Relaxed structures: SrSnO3

The amount of Rh in SrSnO3 was varied, by putting it in place of one Sn atom in cells of 40 and 20 atoms. In each cell the atoms and the lattice relaxed.

Rh substituting for Sn in SrSnO3 (Imma), 12.5% Rh, spin-polarized, relaxed in r2SCAN:
{"group": "C2/m", "cell": {"a": 11.487, "b": 11.37, "c": 9.869, "beta": 125.41}, "sites": [["O", "4i", 0.1619, 0.5, 0.7505], ["O", "4i", 0.1624, 0, 0.7486], ["O", "8j", 0.1026, 0.3773, 0.462], ["O", "8j", 0.1047, 0.1259, 0.4588], ["O", "8j", 0.1048, 0.3751, 0.9602], ["O", "8j", 0.1053, 0.1253, 0.9606], ["O", "8j", 0.1606, 0.2522, 0.2513], ["Rh", "2d", 0, 0.5, 0.5], ["Sn", "2c", 0, 0, 0.5], ["Sn", "4f", 0.25, 0.25, 0.5], ["Sn", "4g", 0, 0.2503, 0], ["Sn", "4i", 0.2495, 0, 0.9981], ["Sr", "4i", 0.1186, 0.5, 0.2515], ["Sr", "4i", 0.1244, 0, 0.2504], ["Sr", "8j", 0.1215, 0.2555, 0.7481]]}

Rh substituting for Sn in SrSnO3 (Imma), 12.5% Rh, spin-polarized, relaxed in PBEsol:
{"group": "C2/m", "cell": {"a": 11.491, "b": 11.362, "c": 9.847, "beta": 125.55}, "sites": [["O", "4i", 0.1615, 0.5, 0.7458], ["O", "4i", 0.1669, 0, 0.7491], ["O", "8j", 0.1012, 0.3751, 0.9527], ["O", "8j", 0.1015, 0.3768, 0.459], ["O", "8j", 0.1022, 0.1255, 0.4537], ["O", "8j", 0.1041, 0.1249, 0.9577], ["O", "8j", 0.1643, 0.2518, 0.2509], ["Rh", "2d", 0, 0.5, 0.5], ["Sn", "2c", 0, 0, 0.5], ["Sn", "4f", 0.25, 0.25, 0.5], ["Sn", "4g", 0, 0.2506, 0], ["Sn", "4i", 0.2497, 0.5, 0.0014], ["Sr", "4i", 0.1188, 0.5, 0.2549], ["Sr", "4i", 0.1236, 0, 0.2503], ["Sr", "8j", 0.1194, 0.2553, 0.7462]]}

Rh substituting for Sn in SrSnO3 (Imma), 25% Rh, spin-polarized, relaxed in r2SCAN:
{"group": "P2/m", "cell": {"a": 5.732, "b": 5.684, "c": 7.977, "beta": 90.08}, "sites": [["O", "2m", 0.0743, 0, 0.256], ["O", "2n", 0.4305, 0.5, 0.251], ["O", "4o", 0.2468, 0.2488, 0.5391], ["O", "4o", 0.2492, 0.2497, 0.9606], ["Rh", "1c", 0, 0, 0.5], ["Sn", "1a", 0, 0, 0], ["Sn", "1e", 0.5, 0.5, 0], ["Sn", "1h", 0.5, 0.5, 0.5], ["Sr", "2m", 0.4899, 0, 0.7437], ["Sr", "2n", 0.005, 0.5, 0.7427]]}

Rh substituting for Sn in SrSnO3 (Imma), 25% Rh, spin-polarized, relaxed in PBEsol:
{"group": "P2/m", "cell": {"a": 5.724, "b": 5.649, "c": 7.987, "beta": 90.29}, "sites": [["O", "2m", 0.0816, 0, 0.2553], ["O", "2n", 0.4246, 0.5, 0.2516], ["O", "4o", 0.2448, 0.2471, 0.5437], ["O", "4o", 0.2497, 0.2498, 0.9552], ["Rh", "1c", 0, 0, 0.5], ["Sn", "1a", 0, 0, 0], ["Sn", "1e", 0.5, 0.5, 0], ["Sn", "1h", 0.5, 0.5, 0.5], ["Sr", "2m", 0.4886, 0, 0.7449], ["Sr", "2n", 0.0063, 0.5, 0.7433]]}
